Relaxed structures: Ta2Nb2C3

One point defect at a time was put into Ta2Nb2C3: C vacancy (next to 6 Ta); Ta interstitial. The perfect cell has 28 atoms. Its lattice was held, and the atoms relaxed.

A neutral C vacancy (next to 6 Ta) in Ta2Nb2C3 (R3m), 28-atom cell, relaxed in PBEsol:
{"group": "R3m", "cell": {"a": 6.223, "c": 30.485}, "sites": [["C", "3a", 0, 0, 0.4971], ["C", "3a", 0, 0, 0.9178], ["C", "9b", 0.0003, 0.5001, 0.4968], ["C", "9b", 0.0033, 0.5016, 0.9162], ["C", "9b", 0.1675, 0.335, 0.3374], ["Nb", "3a", 0, 0, 0.2056], ["Nb", "3a", 0, 0, 0.7899], ["Nb", "9b", 0.1672, 0.3344, 0.1242], ["Nb", "9b", 0.1674, 0.3347, 0.5394], ["Ta", "3a", 0, 0, 0.3737], ["Ta", "3a", 0, 0, 0.6269], ["Ta", "9b", 0.0004, 0.5002, 0.6255], ["Ta", "9b", 0.1673, 0.3346, 0.7087]]}

A neutral Ta interstitial in Ta2Nb2C3 (R3m), 28-atom cell, relaxed in PBEsol:
29
Lattice="6.223 0 0 3.1115 5.3893 0 3.1115 -1.7964 10.1615" pbc="T T T"
C 3.139 0.109 0.058
C 1.664 2.664 0.058
C 4.644 2.681 0.071
C 6.262 0.022 0.183
Ta 7.663 4.424 1.099
Ta 6.261 1.959 1.156
Ta 4.827 4.442 1.156
Ta 3.152 1.82 1.341
Nb 6.193 -0.017 2.578
Nb 6.328 3.653 3.829
Ta 7.954 1 3.969
Nb 4.598 1.067 3.977
Nb 9.446 3.448 3.977
C 1.654 -0.864 5.079
C 4.741 -0.856 5.05
C 6.302 1.864 5.079
C 9.378 1.821 5.263
Nb 6.289 0.038 6.335
Nb 3.183 0.007 6.379
Nb 4.759 2.748 6.387
Nb 7.82 2.753 6.379
C 4.742 0.923 7.638
C 7.823 0.924 7.635
C 9.393 3.645 7.638
C 6.279 3.625 7.67
Ta 4.703 -0.878 8.938
Ta 7.837 -0.871 8.94
Ta 6.275 1.833 8.94
Ta 9.379 1.822 8.878
